Relaxed structures: Sr2SnO4

In Sr2SnO4, a fraction x of the Sn atoms was replaced by Ti. Every composition used one cell of 14 atoms with 2 of these sites, and the atoms and the lattice relaxed.

Sr2SnO4 (Cmce), relaxed in LDA+U (our DFT code):
{"group": "Cmce", "cell": {"a": 5.638, "b": 12.286, "c": 5.775}, "sites": [["O", "8e", 0.25, 0.0207, 0.25], ["O", "8f", 0, 0.1641, 0.9443], ["Sn", "4a", 0, 0, 0], ["Sr", "8f", 0, 0.147, 0.5148]]}

Sr4TiSnO8 (C2/m), relaxed in PBEsol (VASP):
{"group": "C2/m", "cell": {"a": 12.51, "b": 5.599, "c": 5.64, "beta": 90.02}, "sites": [["O", "4i", 0.1584, 0.5, 0.4708], ["O", "4i", 0.1643, 0, 0.0287], ["O", "8j", 0.0092, 0.2563, 0.7433], ["Sn", "2a", 0, 0, 0], ["Sr", "4i", 0.1449, 0.5, 0.0105], ["Sr", "4i", 0.1469, 0, 0.4932], ["Ti", "2d", 0, 0.5, 0.5]]}

Sr4TiSnO8 (C2/m), relaxed in LDA+U (our DFT code):
{"group": "C2/m", "cell": {"a": 12.355, "b": 5.533, "c": 5.585, "beta": 90.04}, "sites": [["O", "4i", 0.1592, 0.5, 0.4678], ["O", "4i", 0.1648, 0, 0.0314], ["O", "8j", 0.0102, 0.256, 0.7435], ["Sn", "2a", 0, 0, 0], ["Sr", "4i", 0.1452, 0.5, 0.0109], ["Sr", "4i", 0.1472, 0, 0.4927], ["Ti", "2d", 0, 0.5, 0.5]]}

Sr2TiO4 (I4/mmm), relaxed in LDA+U (our DFT code):
{"group": "I4/mmm", "cell": {"a": 3.838, "c": 12.377}, "sites": [["O", "4c", 0, 0.5, 0], ["O", "4e", 0, 0, 0.1592], ["Sr", "4e", 0, 0, 0.3543], ["Ti", "2a", 0, 0, 0]]}
